Crystal record: Li4V3Cr5O16 (Cm)

The starting structure is Materials Project mp-775818.

Method
VASP relaxed the atoms and the lattice in PBE+U, with PBE PAW potentials (Li_sv, O, V_pv, Cr_pv), a 520 eV cutoff, Gaussian smearing of 0.05 eV, U = 3.25 eV on V d, U = 3.7 eV on Cr d and 5×5×3 k-points along the computed cell's own vectors. r2SCAN was run once at that geometry, with no U, from the same starting spins. Its potential for Cr has the 3p shell in the core. The spins are collinear and spin–orbit coupling is left out, so no moment has an orbital part. An atom's moment is the part within a sphere round it, so the atoms' moments needn't add up to the cell's. In a test, such moments on V to Ni lay typically 0.2 to 0.4 μB from measured ordered moments. In a test, a search of spin orders like the one below ended with antiparallel spins for three in four known antiferromagnets, and with parallel ones for seven in eight ferromagnets.

Computing times, on virtual CPUs of a shared server
Method | k-points | Work | Runs | Total CPU time
PBE+U (VASP) | 5×5×3 | 1 cell of 28 atoms, relaxed | 4 | 6.4 h
r2SCAN (VASP) | 5×5×3 | 1 cell of 28 atoms, fixed geometry | 1 | 3.1 h
A total includes any relaxation, mostly from another method's geometry, and further runs for band edges, spin states, other properties or references, whose cells and meshes can differ.

The PBE+U formation energy is against the pure elements, each relaxed by the same method but with no U on V or Cr. It includes the fitted corrections of Wang et al. (2021) that the Materials Project uses: −0.687 eV for each O, −1.700 eV for each V and −1.999 eV for each Cr. In a test on known compounds, such values lay typically 0.05 eV per atom from measured enthalpies, and over 0.18 in one case of ten. It doesn't show whether the crystal is stable against other compounds.

Structure
The crystal is monoclinic (Cm). Its 28-atom cell in POSCAR format:
Li4V3Cr5O16
1.0
5.0565 -2.9701 -0.0076
5.0565 2.9701 -0.0076
-0.1485 0 9.5539
Li O V Cr
4 16 3 5
Direct
0.6669 0.6669 0.1074
0.0043 0.0043 0.0034
0.9946 0.9946 0.5042
0.338 0.338 0.6046
0.3201 0.8275 0.3989
0.5211 0.5211 0.6604
0.6785 0.6785 0.8958
0.9948 0.9948 0.6897
0.9965 0.9965 0.1874
0.8275 0.3201 0.3989
0.5346 0.9611 0.6617
0.9611 0.5346 0.6617
0.1622 0.1622 0.9021
0.8317 0.8317 0.3923
0.0409 0.4855 0.1615
0.4855 0.0409 0.1615
0.3384 0.3384 0.3976
0.1494 0.6742 0.8944
0.4813 0.4813 0.1604
0.6742 0.1494 0.8944
0.1671 0.6619 0.2863
0.8326 0.8326 0.7888
0.6619 0.1671 0.2863
0.3405 0.8339 0.7857
0.6646 0.6646 0.5168
0.8339 0.3405 0.7857
0.1689 0.1689 0.2879
0.3307 0.3307 0.0154

Spin moments in μB, in the same order of atoms:
PBE+U: 0.00 0.00 0.00 0.00 −0.06 −0.05 −0.03 −0.03 0.00 −0.06 −0.05 −0.05 −0.01 −0.03 −0.06 −0.06 0.00 −0.04 −0.02 −0.04 1.07 0.16 1.07 2.94 2.99 2.94 2.92 2.98
r2SCAN: 0.00 0.00 0.00 0.00 −0.05 −0.02 −0.02 −0.01 0.02 −0.05 −0.04 −0.04 0.02 −0.02 −0.05 −0.05 0.02 −0.04 0.00 −0.04 1.07 0.38 1.07 2.84 2.92 2.84 2.83 2.91

Results
Property | Method and value
Net spin moment of the 28-atom cell | PBE+U gives 17.00 μB, r2SCAN gives 17.00 μB
Formation energy | PBE+U gives −2.405 eV/atom
Volume | PBE+U gives 10.25 Å³ per atom

In PBE+U the state given has parallel spins, and a gap at the computed k-points. Its spins started with sizes of 3 μB on V and 4 μB on Cr. The crystal was first relaxed from a start with parallel spins, and two other patterns of signs were then tried at that geometry. The first state is the one given. The nearest other had antiparallel spins that don't cancel, with a net moment of 7.00 μB for this cell, and lay 3 meV per atom of Cr or V above it. So small a difference leaves the true order open. The relaxation kept the symmetry of the atoms and their starting spins. Any distortions of under 0.02 Å were then averaged out.